Relaxed structures: Ga3Al3NAs5

A uniaxial stress strained Ga3Al3NAs5 along [001]. Positive strain is tensile. Indices refer to the conventional cell of the ordered crystal (Pm). The atoms and the rest of the lattice relaxed, so that the only stress is the imposed one.

Ga3Al3NAs5 (Pm), -2.4% uniaxial strain along [001], relaxed in PBEsol (VASP):
{"group": "Pm", "cell": {"a": 5.461, "b": 3.849, "c": 11.445, "beta": 90.13}, "sites": [["Al", "1a", 0.0862, 0, 0.3348], ["Al", "1a", 0.9839, 0, 0.0069], ["Al", "1b", 0.4783, 0.5, 0.4665], ["As", "1a", 0.741, 0, 0.8329], ["As", "1a", 0.7534, 0, 0.4805], ["As", "1a", 0.7563, 0, 0.1861], ["As", "1b", 0.2466, 0.5, 0.6522], ["As", "1b", 0.2485, 0.5, 0.0143], ["Ga", "1a", 0.9817, 0, 0.6597], ["Ga", "1b", 0.4816, 0.5, 0.8327], ["Ga", "1b", 0.4841, 0.5, 0.1976], ["N", "1b", 0.2584, 0.5, 0.3357]]}

Ga3Al3NAs5 (Pm), -1.2% uniaxial strain along [001], relaxed in PBEsol (VASP):
{"group": "Pm", "cell": {"a": 5.424, "b": 3.849, "c": 11.586, "beta": 90.14}, "sites": [["Al", "1a", 0.086, 0, 0.3348], ["Al", "1a", 0.9828, 0, 0.007], ["Al", "1b", 0.4771, 0.5, 0.4662], ["As", "1a", 0.7425, 0, 0.8327], ["As", "1a", 0.754, 0, 0.4806], ["As", "1a", 0.7572, 0, 0.1861], ["As", "1b", 0.2479, 0.5, 0.652], ["As", "1b", 0.2496, 0.5, 0.0145], ["Ga", "1a", 0.9809, 0, 0.6594], ["Ga", "1b", 0.4806, 0.5, 0.8328], ["Ga", "1b", 0.4831, 0.5, 0.1981], ["N", "1b", 0.2583, 0.5, 0.3357]]}

Ga3Al3NAs5 (Pm), +1.2% uniaxial strain along [001], relaxed in PBEsol (VASP):
{"group": "Pm", "cell": {"a": 5.35, "b": 3.85, "c": 11.867, "beta": 90.14}, "sites": [["Al", "1a", 0.0855, 0, 0.3348], ["Al", "1a", 0.9806, 0, 0.0072], ["Al", "1b", 0.4748, 0.5, 0.4654], ["As", "1a", 0.7455, 0, 0.8325], ["As", "1a", 0.7551, 0, 0.4809], ["As", "1a", 0.7589, 0, 0.186], ["As", "1b", 0.2507, 0.5, 0.6517], ["As", "1b", 0.2518, 0.5, 0.0149], ["Ga", "1a", 0.9793, 0, 0.6589], ["Ga", "1b", 0.4785, 0.5, 0.8328], ["Ga", "1b", 0.4812, 0.5, 0.1991], ["N", "1b", 0.258, 0.5, 0.3357]]}

Ga3Al3NAs5 (Pm), +2.4% uniaxial strain along [001], relaxed in PBEsol (VASP):
{"group": "Pm", "cell": {"a": 5.312, "b": 3.85, "c": 12.008, "beta": 90.14}, "sites": [["Al", "1a", 0.0852, 0, 0.3348], ["Al", "1a", 0.9796, 0, 0.0073], ["Al", "1b", 0.4737, 0.5, 0.465], ["As", "1a", 0.747, 0, 0.8324], ["As", "1a", 0.7556, 0, 0.4811], ["As", "1a", 0.7598, 0, 0.1858], ["As", "1b", 0.252, 0.5, 0.6516], ["As", "1b", 0.253, 0.5, 0.0151], ["Ga", "1a", 0.9786, 0, 0.6587], ["Ga", "1b", 0.4775, 0.5, 0.8328], ["Ga", "1b", 0.4803, 0.5, 0.1996], ["N", "1b", 0.2578, 0.5, 0.3358]]}

Ga3Al3NAs5 (Pm), +2.4% uniaxial strain along [001], other dimensions held, relaxed in PBEsol (VASP):
{"group": "Pm", "cell": {"a": 5.388, "b": 3.849, "c": 12.008, "beta": 90.14}, "sites": [["Al", "1a", 0.0834, 0, 0.3349], ["Al", "1a", 0.9802, 0, 0.0073], ["Al", "1b", 0.4741, 0.5, 0.4651], ["As", "1a", 0.7468, 0, 0.8325], ["As", "1a", 0.7555, 0, 0.4812], ["As", "1a", 0.7594, 0, 0.1857], ["As", "1b", 0.2513, 0.5, 0.6517], ["As", "1b", 0.2525, 0.5, 0.0149], ["Ga", "1a", 0.979, 0, 0.6589], ["Ga", "1b", 0.4785, 0.5, 0.8327], ["Ga", "1b", 0.4805, 0.5, 0.1994], ["N", "1b", 0.259, 0.5, 0.3358]]}
